Relaxed structures: Sc3Ir2Cu

Films of Sc3Ir2Cu with (100) faces were cut to different thicknesses. Each has the bulk's composition, and bare surfaces. Indices refer to the conventional cell of the ordered crystal (Cmmm). On the cubic axes of the simpler crystal in which Cu and Ir aren't told apart, (100) is of the type {110}. The in-plane lattice was held at the bulk's, and all atoms relaxed.

The (100) surface of Sc3Ir2Cu (Cmmm), 4.6 Å film, relaxed in r2SCAN:
12
Lattice="3.158 0 0 0 13.8075 0 0 0 15.2832" pbc="T T F"
Sc 0 2.449 6.406
Sc 0 6.904 6.395
Sc 0 11.358 6.406
Cu 1.579 0 6.677
Ir 1.579 4.702 6.821
Ir 1.579 9.105 6.821
Ir 1.579 2.202 8.463
Ir 1.579 11.606 8.463
Cu 1.579 6.904 8.606
Sc 0 0 8.888
Sc 0 4.455 8.878
Sc 0 9.353 8.878

The (100) surface of Sc3Ir2Cu (Cmmm), 4.6 Å film, relaxed in PBEsol:
12
Lattice="3.1275 0 0 0 13.7178 0 0 0 15.2832" pbc="T T F"
Sc 0 2.434 6.402
Sc 0 6.859 6.391
Sc 0 11.284 6.402
Cu 1.564 0 6.697
Ir 1.564 4.669 6.829
Ir 1.564 9.049 6.829
Ir 1.564 2.19 8.454
Ir 1.564 11.528 8.454
Cu 1.564 6.859 8.586
Sc 0 0 8.892
Sc 0 4.425 8.881
Sc 0 9.293 8.881

The (100) surface of Sc3Ir2Cu (Cmmm), 6.8 Å film, relaxed in r2SCAN:
18
Lattice="3.158 0 0 0 13.8075 0 0 0 17.5663" pbc="T T F"
Sc 0 6.904 6.309
Sc 0 2.484 6.52
Sc 0 11.323 6.52
Cu 1.579 0 6.641
Ir 1.579 4.681 6.647
Ir 1.579 9.127 6.647
Sc 0 0 8.783
Ir 1.579 2.269 8.783
Sc 0 4.657 8.783
Cu 1.579 6.904 8.783
Sc 0 9.151 8.783
Ir 1.579 11.539 8.783
Cu 1.579 0 10.926
Ir 1.579 4.681 10.92
Ir 1.579 9.127 10.92
Sc 0 2.484 11.046
Sc 0 11.323 11.046
Sc 0 6.904 11.257

The (100) surface of Sc3Ir2Cu (Cmmm), 6.8 Å film, relaxed in PBEsol:
18
Lattice="3.1275 0 0 0 13.7178 0 0 0 17.5663" pbc="T T F"
Sc 0 6.859 6.333
Sc 0 2.461 6.528
Sc 0 11.257 6.528
Cu 1.564 0 6.656
Ir 1.564 4.646 6.658
Ir 1.564 9.072 6.658
Sc 0 0 8.783
Ir 1.564 2.258 8.783
Sc 0 4.622 8.783
Cu 1.564 6.859 8.783
Sc 0 9.096 8.783
Ir 1.564 11.46 8.783
Cu 1.564 0 10.91
Ir 1.564 4.646 10.908
Ir 1.564 9.072 10.908
Sc 0 2.461 11.039
Sc 0 11.257 11.039
Sc 0 6.859 11.233

The (100) surface of Sc3Ir2Cu (Cmmm), 9.1 Å film, relaxed in r2SCAN:
24
Lattice="3.158 0 0 0 13.8075 0 0 0 19.8495" pbc="T T F"
Sc 0 6.904 6.309
Sc 0 2.482 6.478
Sc 0 11.325 6.478
Cu 1.579 0 6.608
Ir 1.579 4.687 6.71
Ir 1.579 9.121 6.71
Sc 0 0 8.745
Ir 1.579 2.281 8.697
Cu 1.579 6.904 8.683
Ir 1.579 11.526 8.697
Sc 0 4.619 8.838
Sc 0 9.188 8.838
Sc 0 2.285 11.011
Sc 0 11.523 11.011
Sc 0 6.904 11.104
Cu 1.579 0 11.166
Ir 1.579 4.622 11.152
Ir 1.579 9.185 11.152
Ir 1.579 2.217 13.139
Ir 1.579 11.59 13.139
Cu 1.579 6.904 13.241
Sc 0 4.421 13.372
Sc 0 9.386 13.372
Sc 0 0 13.541

The (100) surface of Sc3Ir2Cu (Cmmm), 9.1 Å film, relaxed in PBEsol:
24
Lattice="3.1275 0 0 0 13.7178 0 0 0 19.8495" pbc="T T F"
Sc 0 6.859 6.323
Sc 0 2.457 6.492
Sc 0 11.261 6.492
Cu 1.564 0 6.649
Ir 1.564 4.652 6.728
Ir 1.564 9.065 6.728
Ir 1.564 2.271 8.7
Cu 1.564 6.859 8.662
Ir 1.564 11.447 8.7
Sc 0 0 8.774
Sc 0 4.59 8.847
Sc 0 9.127 8.847
Sc 0 2.269 11.003
Sc 0 11.449 11.003
Ir 1.564 4.588 11.149
Sc 0 6.859 11.076
Ir 1.564 9.13 11.149
Cu 1.564 0 11.188
Ir 1.564 2.206 13.122
Ir 1.564 11.511 13.122
Cu 1.564 6.859 13.2
Sc 0 4.402 13.357
Sc 0 9.316 13.357
Sc 0 0 13.527
